Relaxed structures: Rh2PdSi2

In Rh2PdSi2, every Pd atom was replaced by Li, Cu or Zn. Each began in the structure of Rh2PdSi2, and the atoms and the lattice relaxed within its symmetry.

Rh2PdSi2 (P4/mbm), relaxed in LDA (VASP):
{"group": "P4/mbm", "cell": {"a": 6.86, "c": 2.767}, "sites": [["Pd", "2b", 0, 0, 0.5], ["Rh", "4g", 0.1438, 0.6438, 0], ["Si", "4h", 0.1529, 0.3471, 0.5]]}

Rh2PdSi2 (P4/mbm), relaxed in TM (VASP):
{"group": "P4/mbm", "cell": {"a": 6.903, "c": 2.786}, "sites": [["Pd", "2b", 0, 0, 0.5], ["Rh", "4g", 0.1445, 0.6445, 0], ["Si", "4h", 0.1519, 0.3481, 0.5]]}

Rh2PdSi2 (P4/mbm), relaxed in r2SCAN+rVV10 (our DFT code):
{"group": "P4/mbm", "cell": {"a": 6.903, "c": 2.78}, "sites": [["Pd", "2b", 0, 0, 0.5], ["Rh", "4g", 0.144, 0.644, 0], ["Si", "4h", 0.152, 0.348, 0.5]]}

Rh2PdSi2 (P4/mbm), relaxed in HSE06 (our DFT code):
{"group": "P4/mbm", "cell": {"a": 6.892, "c": 2.781}, "sites": [["Pd", "2b", 0, 0, 0.5], ["Rh", "4g", 0.1436, 0.6436, 0], ["Si", "4h", 0.1524, 0.3476, 0.5]]}

Rh2PdSi2 (P4/mbm), relaxed in HISS (our DFT code):
{"group": "P4/mbm", "cell": {"a": 6.861, "c": 2.774}, "sites": [["Pd", "2b", 0, 0, 0.5], ["Rh", "4g", 0.1438, 0.6438, 0], ["Si", "4h", 0.1518, 0.3482, 0.5]]}

Rh2LiSi2 (P4/mbm), relaxed in PBEsol (our DFT code):
{"group": "P4/mbm", "cell": {"a": 6.969, "c": 2.731}, "sites": [["Li", "2b", 0, 0, 0.5], ["Rh", "4g", 0.1492, 0.6492, 0], ["Si", "4h", 0.1461, 0.3539, 0.5]]}

Rh2LiSi2 (P4/mbm), relaxed in LDA (VASP):
{"group": "P4/mbm", "cell": {"a": 6.929, "c": 2.719}, "sites": [["Li", "2b", 0, 0, 0.5], ["Rh", "4g", 0.1491, 0.6491, 0], ["Si", "4h", 0.1465, 0.3535, 0.5]]}

Rh2LiSi2 (P4/mbm), relaxed in TM (VASP):
{"group": "P4/mbm", "cell": {"a": 6.966, "c": 2.74}, "sites": [["Li", "2b", 0, 0, 0.5], ["Rh", "4g", 0.1497, 0.6497, 0], ["Si", "4h", 0.1455, 0.3545, 0.5]]}

Rh2LiSi2 (P4/mbm), relaxed in r2SCAN+rVV10 (our DFT code):
{"group": "P4/mbm", "cell": {"a": 6.972, "c": 2.734}, "sites": [["Li", "2b", 0, 0, 0.5], ["Rh", "4g", 0.1497, 0.6497, 0], ["Si", "4h", 0.1453, 0.3547, 0.5]]}

Rh2LiSi2 (P4/mbm), relaxed in HSE06 (our DFT code):
{"group": "P4/mbm", "cell": {"a": 6.945, "c": 2.737}, "sites": [["Li", "2b", 0, 0, 0.5], ["Rh", "4g", 0.1501, 0.6501, 0], ["Si", "4h", 0.1449, 0.3551, 0.5]]}

Rh2LiSi2 (P4/mbm), relaxed in HISS (our DFT code):
{"group": "P4/mbm", "cell": {"a": 6.915, "c": 2.73}, "sites": [["Li", "2b", 0, 0, 0.5], ["Rh", "4g", 0.1504, 0.6504, 0], ["Si", "4h", 0.1443, 0.3557, 0.5]]}

Rh2CuSi2 (P4/mbm), relaxed in PBEsol (our DFT code):
{"group": "P4/mbm", "cell": {"a": 6.859, "c": 2.754}, "sites": [["Cu", "2b", 0, 0, 0.5], ["Rh", "4g", 0.148, 0.648, 0], ["Si", "4h", 0.1485, 0.3515, 0.5]]}

Rh2CuSi2 (P4/mbm), relaxed in LDA (VASP):
{"group": "P4/mbm", "cell": {"a": 6.823, "c": 2.741}, "sites": [["Cu", "2b", 0, 0, 0.5], ["Rh", "4g", 0.1479, 0.6479, 0], ["Si", "4h", 0.1489, 0.3511, 0.5]]}

Rh2CuSi2 (P4/mbm), relaxed in r2SCAN+rVV10 (our DFT code):
{"group": "P4/mbm", "cell": {"a": 6.859, "c": 2.757}, "sites": [["Cu", "2b", 0, 0, 0.5], ["Rh", "4g", 0.1486, 0.6486, 0], ["Si", "4h", 0.1476, 0.3524, 0.5]]}

Rh2CuSi2 (P4/mbm), relaxed in HSE06 (our DFT code):
{"group": "P4/mbm", "cell": {"a": 6.864, "c": 2.758}, "sites": [["Cu", "2b", 0, 0, 0.5], ["Rh", "4g", 0.1486, 0.6486, 0], ["Si", "4h", 0.1472, 0.3528, 0.5]]}

Rh2CuSi2 (P4/mbm), relaxed in HISS (our DFT code):
{"group": "P4/mbm", "cell": {"a": 6.831, "c": 2.751}, "sites": [["Cu", "2b", 0, 0, 0.5], ["Rh", "4g", 0.149, 0.649, 0], ["Si", "4h", 0.1465, 0.3535, 0.5]]}

Rh2ZnSi2 (P4/mbm), unstable to distortion according to a learned potential, relaxed in PBEsol (our DFT code):
{"group": "P4/mbm", "cell": {"a": 7.025, "c": 2.732}, "sites": [["Rh", "4g", 0.1481, 0.6481, 0], ["Si", "4h", 0.1455, 0.3545, 0.5], ["Zn", "2b", 0, 0, 0.5]]}

Rh2ZnSi2 (P4/mbm), unstable to distortion according to a learned potential, relaxed in LDA (VASP):
{"group": "P4/mbm", "cell": {"a": 7.0, "c": 2.712}, "sites": [["Rh", "4g", 0.1474, 0.6474, 0], ["Si", "4h", 0.1464, 0.3536, 0.5], ["Zn", "2b", 0, 0, 0.5]]}

Rh2ZnSi2 (P4/mbm), unstable to distortion according to a learned potential, relaxed in r2SCAN+rVV10 (our DFT code):
{"group": "P4/mbm", "cell": {"a": 6.988, "c": 2.754}, "sites": [["Rh", "4g", 0.1503, 0.6503, 0], ["Si", "4h", 0.1433, 0.3567, 0.5], ["Zn", "2b", 0, 0, 0.5]]}

Rh2ZnSi2 (P4/mbm), unstable to distortion according to a learned potential, relaxed in HSE06 (our DFT code):
{"group": "P4/mbm", "cell": {"a": 6.945, "c": 2.788}, "sites": [["Rh", "4g", 0.1512, 0.6512, 0], ["Si", "4h", 0.1415, 0.3585, 0.5], ["Zn", "2b", 0, 0, 0.5]]}

Rh2ZnSi2 (P4/mbm), unstable to distortion according to a learned potential, relaxed in HISS (our DFT code) (doubtful: it relaxed to a cell whose proportions differ from the given one's by over 8%):
{"group": "P4/mbm", "cell": {"a": 6.746, "c": 2.92}, "sites": [["Rh", "4g", 0.1533, 0.6533, 0], ["Si", "4h", 0.137, 0.363, 0.5], ["Zn", "2b", 0, 0, 0.5]]}

Rh2LiSi2 (P4/mbm), held on the lattice of Rh2PdSi2, relaxed in r2SCAN (our DFT code):
{"group": "P4/mbm", "cell": {"a": 6.921, "c": 2.787}, "sites": [["Li", "2b", 0, 0, 0.5], ["Rh", "4g", 0.1505, 0.6505, 0], ["Si", "4h", 0.1442, 0.3558, 0.5]]}

Rh2LiSi2 (P4/mbm), held on the lattice of Rh2PdSi2, relaxed in PBEsol (our DFT code):
{"group": "P4/mbm", "cell": {"a": 6.894, "c": 2.781}, "sites": [["Li", "2b", 0, 0, 0.5], ["Rh", "4g", 0.1502, 0.6502, 0], ["Si", "4h", 0.1451, 0.3549, 0.5]]}

Rh2LiSi2 (P4/mbm), held on the lattice of Rh2PdSi2, relaxed in LDA (VASP):
{"group": "P4/mbm", "cell": {"a": 6.86, "c": 2.767}, "sites": [["Li", "2b", 0, 0, 0.5], ["Rh", "4g", 0.1499, 0.6499, 0], ["Si", "4h", 0.1457, 0.3543, 0.5]]}

Rh2LiSi2 (P4/mbm), held on the lattice of Rh2PdSi2, relaxed in r2SCAN+rVV10 (our DFT code):
{"group": "P4/mbm", "cell": {"a": 6.903, "c": 2.78}, "sites": [["Li", "2b", 0, 0, 0.5], ["Rh", "4g", 0.1506, 0.6506, 0], ["Si", "4h", 0.1444, 0.3556, 0.5]]}

Rh2LiSi2 (P4/mbm), held on the lattice of Rh2PdSi2, relaxed in HSE06 (our DFT code):
{"group": "P4/mbm", "cell": {"a": 6.892, "c": 2.781}, "sites": [["Li", "2b", 0, 0, 0.5], ["Rh", "4g", 0.1508, 0.6508, 0], ["Si", "4h", 0.1441, 0.3559, 0.5]]}

Rh2LiSi2 (P4/mbm), held on the lattice of Rh2PdSi2, relaxed in HISS (our DFT code):
{"group": "P4/mbm", "cell": {"a": 6.861, "c": 2.774}, "sites": [["Li", "2b", 0, 0, 0.5], ["Rh", "4g", 0.1513, 0.6513, 0], ["Si", "4h", 0.1434, 0.3566, 0.5]]}
